Relaxed structures: Te

Shear strain was applied to pure Te between [11-20] and [1-100]. The strain is the decrease of the right angle between them, in hundredths of a radian. Only the atoms relaxed in the strained cells.

Te (P3121), relaxed in HSE06 (VASP):
{"group": "P3_121", "cell": {"a": 4.652, "c": 5.802}, "sites": [["Te", "3a", 0, 0.2504, "2/3"]]}

Te (P3121), relaxed in MS-B86bl (VASP):
{"group": "P3_121", "cell": {"a": 4.437, "c": 5.944}, "sites": [["Te", "3a", 0, 0.2724, "2/3"]]}

Te (P3121), relaxed in PBEsol+D3 (SIESTA) (doubtful: it relaxed to a cell whose proportions differ from the given one's by over 8%):
{"group": "P3_121", "cell": {"a": 4.264, "c": 5.95}, "sites": [["Te", "3a", 0, 0.2999, "2/3"]]}

Te (P3121), +1.8% shear strain between [11-20] and [1-100], relaxed in PBEsol (VASP):
3
Lattice="2.1905 3.7553 0 2.1233 -3.7165 0 0 0 -5.9617" pbc="T T T"
Te 0.614 -1.064 -3.973
Te 2.737 -2.653 -1.986
Te 3.086 0.039 -0.003

Te (P3121), +1.8% shear strain between [11-20] and [1-100], relaxed in r2SCAN (VASP):
3
Lattice="2.3371 4.0065 0 2.2653 -3.9651 0 0 0 -5.9138" pbc="T T T"
Te 0.588 -1.018 -3.941
Te 2.853 -2.947 -1.97
Te 3.427 0.042 -0.003

Te (P3121), +1.8% shear strain between [11-20] and [1-100], relaxed in WC (GPAW):
3
Lattice="2.1831 3.7426 0 2.1161 -3.7039 0 0 0 -5.9548" pbc="T T T"
Te 0.613 -1.062 -3.968
Te 2.73 -2.641 -1.983
Te 3.073 0.038 -0.003

Te (P3121), +1.8% shear strain between [11-20] and [1-100], relaxed in MS-B86bl (VASP):
3
Lattice="2.254 3.8641 0 2.1848 -3.8241 0 0 0 -5.9446" pbc="T T T"
Te 0.605 -1.047 -3.961
Te 2.787 -2.779 -1.98
Te 3.231 0.041 -0.003

Te (P3121), +1.8% shear strain between [11-20] and [1-100], relaxed in r2SCAN+D3(BJ) (VASP):
3
Lattice="2.2661 3.8848 0 2.1965 -3.8446 0 0 0 -5.94" pbc="T T T"
Te 0.593 -1.026 -3.959
Te 2.788 -2.819 -1.978
Te 3.278 0.041 -0.003

Te (P3121), +3.6% shear strain between [11-20] and [1-100], relaxed in PBEsol (VASP):
3
Lattice="2.2241 3.7747 0 2.0897 -3.697 0 0 0 -5.9617" pbc="T T T"
Te 0.613 -1.064 -3.972
Te 2.704 -2.633 -1.984
Te 3.087 0.077 -0.006

Te (P3121), +3.6% shear strain between [11-20] and [1-100], relaxed in r2SCAN (VASP):
3
Lattice="2.3729 4.0272 0 2.2295 -3.9444 0 0 0 -5.9138" pbc="T T T"
Te 0.588 -1.019 -3.94
Te 2.817 -2.926 -1.968
Te 3.428 0.083 -0.006

Te (P3121), +3.6% shear strain between [11-20] and [1-100], relaxed in WC (GPAW):
3
Lattice="2.2167 3.762 0 2.0826 -3.6846 0 0 0 -5.9548" pbc="T T T"
Te 0.612 -1.062 -3.967
Te 2.696 -2.622 -1.981
Te 3.074 0.077 -0.006

Te (P3121), +3.6% shear strain between [11-20] and [1-100], relaxed in MS-B86bl (VASP):
3
Lattice="2.2886 3.884 0 2.1502 -3.8041 0 0 0 -5.9446" pbc="T T T"
Te 0.606 -1.048 -3.96
Te 2.751 -2.759 -1.978
Te 3.232 0.083 -0.007

Te (P3121), +3.6% shear strain between [11-20] and [1-100], relaxed in r2SCAN+D3(BJ) (VASP):
3
Lattice="2.3008 3.9048 0 2.1617 -3.8245 0 0 0 -5.94" pbc="T T T"
Te 0.592 -1.027 -3.957
Te 2.753 -2.798 -1.977
Te 3.279 0.081 -0.006

Te (P3121), +5.4% shear strain between [11-20] and [1-100], relaxed in PBEsol (VASP):
3
Lattice="2.2578 3.7941 0 2.056 -3.6776 0 0 0 -5.9617" pbc="T T T"
Te 0.611 -1.064 -3.97
Te 2.669 -2.614 -1.982
Te 3.089 0.116 -0.009

Te (P3121), +5.4% shear strain between [11-20] and [1-100], relaxed in r2SCAN (VASP):
3
Lattice="2.4088 4.0479 0 2.1936 -3.9237 0 0 0 -5.9138" pbc="T T T"
Te 0.586 -1.019 -3.938
Te 2.78 -2.906 -1.967
Te 3.43 0.125 -0.009

Te (P3121), +5.4% shear strain between [11-20] and [1-100], relaxed in WC (GPAW):
3
Lattice="2.2502 3.7813 0 2.0491 -3.6652 0 0 0 -5.9548" pbc="T T T"
Te 0.61 -1.062 -3.966
Te 2.662 -2.603 -1.98
Te 3.076 0.115 -0.009

Te (P3121), +5.4% shear strain between [11-20] and [1-100], relaxed in MS-B86bl (VASP):
3
Lattice="2.3232 3.904 0 2.1156 -3.7842 0 0 0 -5.9446" pbc="T T T"
Te 0.606 -1.048 -3.958
Te 2.715 -2.74 -1.976
Te 3.234 0.124 -0.01

Te (P3121), +5.4% shear strain between [11-20] and [1-100], relaxed in r2SCAN+D3(BJ) (VASP):
3
Lattice="2.3356 3.9249 0 2.1269 -3.8044 0 0 0 -5.94" pbc="T T T"
Te 0.591 -1.027 -3.956
Te 2.718 -2.778 -1.975
Te 3.28 0.122 -0.009
